Relaxed structures: B2Al3P4As

In B2Al3P4As, one P atom in 16 (site 2 of 4) was replaced by O, Si or Ge. All runs used one cell of 40 atoms, in which the atoms and the lattice relaxed.

B2Al3P4As (R3m), relaxed in r2SCAN+D3(BJ):
{"group": "R3m", "cell": {"a": 3.621, "c": 45.523}, "sites": [["Al", "3a", 0, 0, 0.004], ["Al", "3a", 0, 0, 0.5992], ["Al", "3a", 0, 0, 0.7996], ["As", "3a", 0, 0, 0.2433], ["B", "3a", 0, 0, 0.1979], ["B", "3a", 0, 0, 0.4026], ["P", "3a", 0, 0, 0.0558], ["P", "3a", 0, 0, 0.4459], ["P", "3a", 0, 0, 0.6504], ["P", "3a", 0, 0, 0.8514]]}

O substituting for P (site 2 of 4) in B2Al3P4As (R3m), 1 in 16, relaxed in r2SCAN:
40
Lattice="7.3401 -0.0639 -0.1019 3.7254 -6.3247 -0.1019 3.8624 1.9439 -15.2477" pbc="T T T"
P 11.301 -2.351 -14.759
P 7.595 -2.286 -14.603
P 9.391 0.826 -14.603
P 5.699 0.883 -14.544
Al 11.425 -2.423 -12.445
Al 7.592 -2.319 -12.259
Al 9.418 0.844 -12.259
Al 5.687 0.89 -12.176
As 9.516 -3.273 -11.296
As 3.867 -0.28 -11.194
As 7.535 -0.177 -11.197
As 5.841 -3.373 -11.046
B 10.24 -2.748 -9.428
B 3.774 -1.171 -9.326
B 7.492 -0.152 -9.126
P 11.264 -4.307 -8.606
B 5.814 -3.357 -8.645
P 5.636 -1.278 -8.504
P 9.25 -1.167 -8.527
O 6.849 -3.955 -8.018
Al 11.013 -4.304 -6.269
Al 7.232 -4.176 -6.329
Al 5.508 -1.062 -6.167
Al 9.199 -1.138 -6.196
P 9.1 -5.254 -5.415
P 5.507 -5.288 -5.26
P 7.333 -2.126 -5.26
P 3.694 -2.134 -5.225
B 9.163 -5.291 -3.412
B 5.535 -5.292 -3.3
B 3.687 -2.13 -3.268
B 7.35 -2.149 -3.3
P 5.535 -3.197 -2.662
P 9.209 -3.215 -2.741
P 7.321 -0.054 -2.689
P 3.663 -0.044 -2.639
Al 9.255 -3.216 -0.378
Al 5.57 -3.216 -0.296
Al 3.687 -0.083 -0.276
Al 7.34 -0.064 -0.314

O substituting for P (site 2 of 4) in B2Al3P4As (R3m), 1 in 16, relaxed in PBEsol:
40
Lattice="7.294 -0.0656 -0.102 3.7038 -6.284 -0.102 3.8376 1.93 -15.2495" pbc="T T T"
P 11.239 -2.344 -14.768
P 7.546 -2.272 -14.594
P 9.33 0.819 -14.594
P 5.654 0.88 -14.548
Al 11.369 -2.419 -12.456
Al 7.527 -2.305 -12.253
Al 9.349 0.852 -12.253
Al 5.639 0.889 -12.186
As 9.459 -3.243 -11.288
As 3.833 -0.287 -11.186
As 7.478 -0.172 -11.179
As 5.798 -3.348 -10.989
B 10.171 -2.741 -9.421
B 3.755 -1.155 -9.319
B 7.426 -0.142 -9.111
B 5.785 -3.341 -8.66
P 11.195 -4.293 -8.616
P 5.611 -1.265 -8.514
P 9.192 -1.162 -8.537
O 6.824 -3.94 -8.029
Al 10.944 -4.286 -6.278
Al 7.185 -4.149 -6.328
Al 5.479 -1.052 -6.176
Al 9.149 -1.137 -6.203
P 9.04 -5.22 -5.4
P 5.475 -5.259 -5.249
P 3.683 -2.127 -5.219
P 7.292 -2.113 -5.249
B 9.112 -5.261 -3.408
B 5.505 -5.26 -3.293
B 3.668 -2.118 -3.267
B 7.307 -2.139 -3.293
P 9.156 -3.197 -2.759
P 5.503 -3.178 -2.674
P 7.275 -0.056 -2.705
P 3.642 -0.048 -2.657
Al 9.205 -3.191 -0.398
Al 5.536 -3.197 -0.305
Al 3.662 -0.093 -0.296
Al 7.285 -0.061 -0.332

O substituting for P (site 2 of 4) in B2Al3P4As (R3m), 1 in 16, relaxed in r2SCAN+D3(BJ):
40
Lattice="7.3053 -0.0648 -0.0997 3.7087 -6.2942 -0.0997 3.84 1.9359 -15.1898" pbc="T T T"
P 11.245 -2.34 -14.694
P 7.554 -2.274 -14.543
P 9.342 0.824 -14.543
P 5.666 0.881 -14.486
Al 11.363 -2.408 -12.386
Al 7.55 -2.304 -12.21
Al 9.366 0.842 -12.21
Al 5.652 0.889 -12.129
As 9.461 -3.257 -11.244
As 7.492 -0.173 -11.152
As 3.842 -0.271 -11.144
As 5.809 -3.355 -10.995
B 10.182 -2.736 -9.382
B 3.751 -1.156 -9.283
B 7.444 -0.145 -9.086
P 11.208 -4.289 -8.572
B 5.793 -3.345 -8.634
P 5.609 -1.269 -8.472
P 9.2 -1.159 -8.491
O 6.832 -3.945 -8.009
Al 7.204 -4.16 -6.321
Al 10.963 -4.286 -6.245
Al 9.155 -1.134 -6.171
Al 5.484 -1.058 -6.145
P 9.058 -5.23 -5.392
P 5.487 -5.261 -5.239
P 3.678 -2.124 -5.203
P 7.299 -2.123 -5.239
B 9.12 -5.266 -3.395
B 5.513 -5.266 -3.284
B 3.671 -2.12 -3.251
B 7.317 -2.143 -3.284
P 9.166 -3.202 -2.727
P 7.288 -0.055 -2.679
P 5.511 -3.183 -2.648
P 3.646 -0.044 -2.627
Al 9.211 -3.201 -0.374
Al 5.545 -3.202 -0.291
Al 3.669 -0.083 -0.275
Al 7.304 -0.065 -0.315

Si substituting for P (site 2 of 4) in B2Al3P4As (R3m), 1 in 16, spin-polarized, relaxed in r2SCAN:
{"group": "R3m", "cell": {"a": 7.241, "c": 46.025}, "sites": [["Al", "3a", 0, 0, 0.2009], ["Al", "3a", 0, 0, 0.3986], ["Al", "3a", 0, 0, 0.9959], ["Al", "9b", 0.167, 0.3339, 0.7337], ["Al", "9b", 0.1673, 0.3345, 0.5339], ["Al", "9b", 0.1679, 0.3358, 0.3286], ["As", "3a", 0, 0, 0.7574], ["As", "9b", 0.1688, 0.3375, 0.0906], ["B", "3a", 0, 0, 0.597], ["B", "3a", 0, 0, 0.8027], ["B", "9b", 0.0026, 0.5013, 0.5975], ["B", "9b", 0.1679, 0.3357, 0.136], ["P", "3a", 0, 0, 0.3482], ["P", "3a", 0, 0, 0.554], ["P", "3a", 0, 0, 0.9446], ["P", "9b", 0.0002, 0.5001, 0.5548], ["P", "9b", 0.0004, 0.5002, 0.3497], ["P", "9b", 0.0039, 0.502, 0.1486], ["P", "9b", 0.1675, 0.3349, 0.2773], ["Si", "3a", 0, 0, 0.1483]]}

Si substituting for P (site 2 of 4) in B2Al3P4As (R3m), 1 in 16, spin-polarized, relaxed in PBEsol:
{"group": "R3m", "cell": {"a": 7.188, "c": 46.09}, "sites": [["Al", "3a", 0, 0, 0.0045], ["Al", "3a", 0, 0, 0.6019], ["Al", "3a", 0, 0, 0.7995], ["Al", "9b", 0.0012, 0.5006, 0.5996], ["Al", "9b", 0.0016, 0.5008, 0.7996], ["Al", "9b", 0.0036, 0.5018, 0.0052], ["As", "3a", 0, 0, 0.2421], ["As", "9b", 0.0056, 0.5028, 0.2422], ["B", "3a", 0, 0, 0.197], ["B", "3a", 0, 0, 0.4031], ["B", "9b", 0.0039, 0.502, 0.1969], ["B", "9b", 0.1678, 0.3357, 0.7357], ["P", "3a", 0, 0, 0.0557], ["P", "3a", 0, 0, 0.4458], ["P", "3a", 0, 0, 0.6522], ["P", "9b", 0.0003, 0.5001, 0.4449], ["P", "9b", 0.0018, 0.5009, 0.0564], ["P", "9b", 0.1668, 0.3335, 0.9835], ["P", "9b", 0.1687, 0.3375, 0.1848], ["Si", "3a", 0, 0, 0.852]]}

Si substituting for P (site 2 of 4) in B2Al3P4As (R3m), 1 in 16, spin-polarized, relaxed in r2SCAN+D3(BJ):
{"group": "R3m", "cell": {"a": 7.206, "c": 45.888}, "sites": [["Al", "3a", 0, 0, 0.2008], ["Al", "3a", 0, 0, 0.3985], ["Al", "3a", 0, 0, 0.9958], ["Al", "9b", 0.167, 0.334, 0.7337], ["Al", "9b", 0.1673, 0.3345, 0.5338], ["Al", "9b", 0.168, 0.336, 0.3286], ["As", "3a", 0, 0, 0.7574], ["As", "9b", 0.1688, 0.3377, 0.0906], ["B", "3a", 0, 0, 0.597], ["B", "3a", 0, 0, 0.8027], ["B", "9b", 0.0025, 0.5013, 0.5976], ["B", "9b", 0.1681, 0.3362, 0.1361], ["P", "3a", 0, 0, 0.3481], ["P", "3a", 0, 0, 0.5541], ["P", "3a", 0, 0, 0.9446], ["P", "9b", 0.0003, 0.5001, 0.5549], ["P", "9b", 0.0003, 0.5002, 0.3497], ["P", "9b", 0.004, 0.502, 0.1486], ["P", "9b", 0.1675, 0.335, 0.2773], ["Si", "3a", 0, 0, 0.1483]]}

Ge substituting for P (site 2 of 4) in B2Al3P4As (R3m), 1 in 16, spin-polarized, relaxed in r2SCAN:
{"group": "R3m", "cell": {"a": 7.253, "c": 46.023}, "sites": [["Al", "3a", 0, 0, 0.2016], ["Al", "3a", 0, 0, 0.3983], ["Al", "3a", 0, 0, 0.9961], ["Al", "9b", 0.1669, 0.3337, 0.7339], ["Al", "9b", 0.167, 0.334, 0.5339], ["Al", "9b", 0.1682, 0.3364, 0.3287], ["As", "3a", 0, 0, 0.7573], ["As", "9b", 0.1693, 0.3385, 0.0904], ["B", "3a", 0, 0, 0.597], ["B", "3a", 0, 0, 0.8024], ["B", "9b", 0.0033, 0.5016, 0.5976], ["B", "9b", 0.1709, 0.3419, 0.1357], ["Ge", "3a", 0, 0, 0.1487], ["P", "3a", 0, 0, 0.3479], ["P", "3a", 0, 0, 0.554], ["P", "3a", 0, 0, 0.9448], ["P", "9b", 0.0004, 0.5002, 0.3498], ["P", "9b", 0.0013, 0.5007, 0.5549], ["P", "9b", 0.0055, 0.5028, 0.1485], ["P", "9b", 0.1677, 0.3353, 0.2774]]}

Ge substituting for P (site 2 of 4) in B2Al3P4As (R3m), 1 in 16, spin-polarized, relaxed in PBEsol:
{"group": "R3m", "cell": {"a": 7.2, "c": 46.091}, "sites": [["Al", "3a", 0, 0, 0.0043], ["Al", "3a", 0, 0, 0.6023], ["Al", "3a", 0, 0, 0.7987], ["Al", "9b", 0.001, 0.5005, 0.5995], ["Al", "9b", 0.0011, 0.5005, 0.7996], ["Al", "9b", 0.0043, 0.5021, 0.0051], ["As", "3a", 0, 0, 0.2422], ["As", "9b", 0.0068, 0.5034, 0.2424], ["B", "3a", 0, 0, 0.1972], ["B", "3a", 0, 0, 0.4031], ["B", "9b", 0.0097, 0.5048, 0.1973], ["B", "9b", 0.1682, 0.3364, 0.7356], ["Ge", "3a", 0, 0, 0.8516], ["P", "3a", 0, 0, 0.0555], ["P", "3a", 0, 0, 0.4458], ["P", "3a", 0, 0, 0.6525], ["P", "9b", 0.0022, 0.5011, 0.0564], ["P", "9b", 0.1668, 0.3336, 0.9834], ["P", "9b", 0.1671, 0.3343, 0.7781], ["P", "9b", 0.1694, 0.3389, 0.1849]]}

Ge substituting for P (site 2 of 4) in B2Al3P4As (R3m), 1 in 16, spin-polarized, relaxed in r2SCAN+D3(BJ):
{"group": "R3m", "cell": {"a": 7.218, "c": 45.885}, "sites": [["Al", "3a", 0, 0, 0.004], ["Al", "3a", 0, 0, 0.6018], ["Al", "3a", 0, 0, 0.7985], ["Al", "9b", 0.0005, 0.5002, 0.5995], ["Al", "9b", 0.0007, 0.5003, 0.7996], ["Al", "9b", 0.0032, 0.5016, 0.0047], ["As", "3a", 0, 0, 0.2427], ["As", "9b", 0.0053, 0.5026, 0.2429], ["B", "3a", 0, 0, 0.1975], ["B", "3a", 0, 0, 0.403], ["B", "9b", 0.0088, 0.5044, 0.1976], ["B", "9b", 0.1683, 0.3366, 0.7357], ["Ge", "3a", 0, 0, 0.8513], ["P", "3a", 0, 0, 0.0552], ["P", "3a", 0, 0, 0.4459], ["P", "3a", 0, 0, 0.6521], ["P", "9b", 0.002, 0.501, 0.056], ["P", "9b", 0.1669, 0.3337, 0.9835], ["P", "9b", 0.1673, 0.3347, 0.7784], ["P", "9b", 0.1694, 0.3389, 0.1848]]}
